Relaxed structures: Ba3Pd7In2

Films of Ba3Pd7In2 with (100) faces were cut to different thicknesses. Each has the bulk's composition, and bare surfaces. Indices refer to the conventional cell of the ordered crystal (C2/m). The in-plane lattice was held at the bulk's, and all atoms relaxed.

The (100) surface of Ba3Pd7In2 (C2/m), 4.7 Å film, relaxed in r2SCAN:
12
Lattice="9.4709 0 0 0 5.8536 0 0 0 16.1482" pbc="T T F"
In 1.046 0 6.296
Ba 5.59 2.927 6.335
Pd 8.457 1.57 6.979
Pd 8.457 4.284 6.979
Pd 3.555 0 7.226
Pd 6.539 0 8.074
Ba 1.803 2.927 8.074
Pd 0.052 0 8.922
Pd 4.62 1.57 9.17
Pd 4.62 4.284 9.17
Ba 7.487 2.927 9.813
In 2.56 0 9.852

The (100) surface of Ba3Pd7In2 (C2/m), 4.7 Å film, relaxed in PBEsol:
12
Lattice="9.3715 0 0 0 5.7718 0 0 0 16.1482" pbc="T T F"
In 1.074 0 6.311
Ba 5.506 2.886 6.385
Pd 8.365 1.543 6.954
Pd 8.365 4.229 6.954
Pd 3.561 0 7.244
Pd 6.47 0 8.074
Ba 1.784 2.886 8.074
Pd 0.007 0 8.905
Pd 4.575 1.543 9.194
Pd 4.575 4.229 9.194
In 2.494 0 9.837
Ba 7.434 2.886 9.763

The (100) surface of Ba3Pd7In2 (C2/m), 9.4 Å film, relaxed in r2SCAN:
24
Lattice="9.4709 0 0 0 5.8536 0 0 0 20.8312" pbc="T T F"
In 1.166 0 6.208
Ba 5.654 2.927 6.44
Pd 8.506 1.514 6.779
Pd 8.506 4.34 6.779
Pd 3.645 0 7.339
Ba 1.861 2.927 7.852
Pd 6.505 0 7.978
Pd 9.279 0 8.943
Pd 4.662 1.483 9.475
Ba 7.944 2.927 9.545
Pd 4.662 4.37 9.475
In 2.363 0 9.721
In 3.046 2.927 11.11
Ba 6.936 0 11.286
Pd 0.747 1.444 11.356
Pd 0.747 4.41 11.356
Pd 5.601 2.927 11.888
Pd 8.375 2.927 12.853
Ba 3.548 0 12.98
Pd 1.764 2.927 13.492
Pd 6.374 1.413 14.052
Pd 6.374 4.441 14.052
Ba 9.226 0 14.391
In 4.243 2.927 14.623

The (100) surface of Ba3Pd7In2 (C2/m), 9.4 Å film, relaxed in PBEsol:
24
Lattice="9.3715 0 0 0 5.7718 0 0 0 20.8312" pbc="T T F"
In 1.19 0 6.279
Ba 5.548 2.886 6.529
Pd 8.412 1.495 6.801
Pd 8.412 4.276 6.801
Pd 3.658 0 7.377
Ba 1.795 2.886 7.93
Pd 6.452 0 8.011
Pd 9.175 0 8.947
Pd 4.648 1.461 9.508
Ba 7.819 2.886 9.538
Pd 4.648 4.31 9.508
In 2.35 0 9.722
In 3.002 2.886 11.11
Ba 6.905 0 11.293
Pd 0.704 1.425 11.323
Pd 0.704 4.347 11.323
Pd 5.549 2.886 11.884
Pd 8.272 2.886 12.82
Ba 3.558 0 12.901
Pd 1.695 2.886 13.454
Pd 6.312 1.39 14.03
Pd 6.312 4.381 14.03
Ba 9.176 0 14.302
In 4.163 2.886 14.552

The (100) surface of Ba3Pd7In2 (C2/m), 14.0 Å film, relaxed in r2SCAN:
36
Lattice="9.4709 0 0 0 5.8536 0 0 0 25.5141" pbc="T T F"
In 1.194 0 6.162
Ba 5.604 2.927 6.435
Pd 8.507 1.503 6.727
Pd 8.507 4.351 6.727
Pd 3.693 0 7.304
Ba 1.759 2.927 7.854
Pd 6.527 0 7.985
Pd 9.257 0 8.901
Pd 4.703 1.461 9.499
Ba 7.835 2.927 9.491
Pd 4.703 4.393 9.499
In 2.37 0 9.618
In 3.065 2.927 11.079
Pd 0.749 1.478 11.209
Pd 0.749 4.376 11.209
Ba 7.025 0 11.423
Pd 5.577 2.927 12.032
Ba 3.606 0 12.757
Pd 8.342 2.927 12.757
Pd 1.636 2.927 13.482
Ba 0.187 0 14.091
Pd 6.464 1.478 14.305
Pd 6.464 4.376 14.305
In 4.147 2.927 14.435
In 4.842 0 15.896
Pd 2.51 1.461 16.015
Ba 8.849 2.927 16.023
Pd 2.51 4.393 16.015
Pd 7.426 0 16.613
Pd 0.685 0 17.529
Ba 5.453 2.927 17.66
Pd 3.519 0 18.21
Pd 8.176 1.503 18.787
Pd 8.176 4.351 18.787
Ba 1.608 2.927 19.079
In 6.019 0 19.352

The (100) surface of Ba3Pd7In2 (C2/m), 14.0 Å film, relaxed in PBEsol:
36
Lattice="9.3715 0 0 0 5.7718 0 0 0 25.5141" pbc="T T F"
In 1.223 0 6.273
Ba 5.511 2.886 6.563
Pd 8.422 1.487 6.792
Pd 8.422 4.285 6.792
Pd 3.712 0 7.372
Pd 6.48 0 8.049
Ba 1.706 2.886 7.964
Pd 9.169 0 8.941
Ba 7.746 2.886 9.532
Pd 4.691 1.444 9.56
Pd 4.691 4.328 9.56
In 2.371 0 9.658
In 3.026 2.886 11.116
Pd 0.722 1.451 11.228
Pd 0.722 4.321 11.228
Ba 6.964 0 11.445
Pd 5.54 2.886 12.027
Ba 3.568 0 12.757
Pd 8.254 2.886 12.757
Pd 1.596 2.886 13.487
Ba 0.173 0 14.069
Pd 6.415 1.451 14.286
Pd 6.415 4.321 14.286
In 4.111 2.886 14.398
In 4.765 0 15.856
Pd 2.446 1.444 15.955
Ba 8.762 2.886 15.983
Pd 2.446 4.328 15.955
Pd 7.339 0 16.573
Pd 0.657 0 17.465
Ba 5.43 2.886 17.55
Pd 3.425 0 18.142
Pd 8.086 1.487 18.723
Pd 8.086 4.285 18.723
Ba 1.625 2.886 18.951
In 5.913 0 19.241
